Relaxed structures: AlGaP2

Biaxial strain was applied to AlGaP2 in the (0001) plane. Positive strain is tensile. The atoms and the rest of the lattice relaxed, so that the only stress is the imposed one.

AlGaP2 (P3m1), -2% biaxial strain in the (0001) plane, relaxed in PBE (Quantum ESPRESSO):
{"group": "P3m1", "cell": {"a": 3.804, "c": 6.443}, "sites": [["Al", "1b", "1/3", "2/3", 0.5013], ["Ga", "1a", 0, 0, 0.0025], ["P", "1a", 0, 0, 0.3726], ["P", "1b", "1/3", "2/3", 0.8716]]}

AlGaP2 (P3m1), -1% biaxial strain in the (0001) plane, relaxed in PBE (Quantum ESPRESSO):
{"group": "P3m1", "cell": {"a": 3.843, "c": 6.414}, "sites": [["Al", "1b", "1/3", "2/3", 0.5002], ["Ga", "1a", 0, 0, 0.0014], ["P", "1a", 0, 0, 0.3739], ["P", "1b", "1/3", "2/3", 0.8725]]}

AlGaP2 (P3m1), +1% biaxial strain in the (0001) plane, relaxed in PBE (Quantum ESPRESSO):
{"group": "P3m1", "cell": {"a": 3.92, "c": 6.36}, "sites": [["Al", "1b", "1/3", "2/3", 0.498], ["Ga", "1a", 0, 0, 0.9995], ["P", "1a", 0, 0, 0.3764], ["P", "1b", "1/3", "2/3", 0.8741]]}

AlGaP2 (P3m1), +2% biaxial strain in the (0001) plane, relaxed in PBE (Quantum ESPRESSO):
{"group": "P3m1", "cell": {"a": 3.959, "c": 6.339}, "sites": [["Al", "1b", "1/3", "2/3", 0.497], ["Ga", "1a", 0, 0, 0.9988], ["P", "1a", 0, 0, 0.3774], ["P", "1b", "1/3", "2/3", 0.8748]]}

AlGaP2 (P3m1), +2% biaxial strain in the (0001) plane, other dimensions held, relaxed in PBE (Quantum ESPRESSO):
{"group": "P3m1", "cell": {"a": 3.959, "c": 6.386}, "sites": [["Al", "1b", "1/3", "2/3", 0.4975], ["Ga", "1a", 0, 0, 0.9993], ["P", "1a", 0, 0, 0.3769], ["P", "1b", "1/3", "2/3", 0.8743]]}
